Computed properties of BeCu2SnSe4 (I-4)

The starting structure is a calculated one, made by putting other elements into a structure from the Materials Project or the Crystallography Open Database and relaxing it with the learned potential PET-OMat.

We optimised the atoms and lattice with plane-wave HSE06 in our DFT code, keeping the symmetry. We then ran G0W0@r2SCAN (VASP) on the result. For comparison we relaxed it with r2SCAN (our DFT code) and r2SCAN+SOC (our DFT code).

Computing times, on virtual CPUs of a shared AMD EPYC server
Method | k-points | One run
HSE06 (our DFT code) | 3×3×3 | 67 s on 1 CPU
r2SCAN (our DFT code) | 6×6×6 | 96 s on 1 CPU
r2SCAN-L (VASP) | 6×6×6 | not given
r2SCAN+SOC (our DFT code) | 6×6×6 | 1.9 min on 2 CPUs
DD-RSH-CAM (our DFT code) | 3×3×3 | 71 s on 1 CPU
G0W0@r2SCAN (VASP) | 3×3×3 | not given
evGW@r2SCAN (VASP) | 3×3×3 | not given
One run is the wall time to compute the 8-atom cell from scratch, at fixed geometry with those k-points, plus any analysis of its bands, orbitals and charges, which differs between methods. One run of DD-RSH-CAM (our DFT code) leaves out the run for its permittivity. Semilocal runs correct the energies, forces and stresses of HSE06 (our DFT code) for a coarse k-mesh, and a single run's time leaves them out.

The G0W0@r2SCAN gap is rough, as its basis and k-mesh aren't fully converged. The HSE06 k-mesh is coarse, which can put its gap about 0.05 eV off.

The crystal is tetragonal, I-4 (No. 82), with a = 5.624 Å, c = 10.997 Å. Its sites are Be 2b (0, 0, 1/2); Cu 2a (0, 0, 0), 2d (1/2, 0, 1/4); Se 8g (0.275, 0.255, 0.1134); Sn 2c (0, 1/2, 1/4). Be has 4 Se at 2.25 Å; Cu has 4 Se at 2.43 to 2.45 Å; Sn has 4 Se at 2.56 Å.

At 0 K, HSE06 finds no imaginary vibration at the zone centre.

Band gap (eV): HSE06 gives 1.31, G0W0@r2SCAN gives 0.85, r2SCAN gives 0.48, r2SCAN+SOC gives 0.45
Formation energy (eV/atom): HSE06 gives −0.536, r2SCAN gives −0.485, r2SCAN+SOC gives −0.482
Volume per atom (Å³): HSE06 gives 21.74, r2SCAN gives 21.54, r2SCAN+SOC gives 21.54
Harmonic-mean electron mass (m_e): r2SCAN gives 0.096, r2SCAN+SOC gives 0.093
Harmonic-mean hole mass (m_e): r2SCAN gives 0.39, r2SCAN+SOC gives 0.22

In HSE06 the gap is direct. evGW@r2SCAN tends to overestimate gaps. The self-consistent evGW@r2SCAN in the program VASP gives a band gap of 1.05 eV.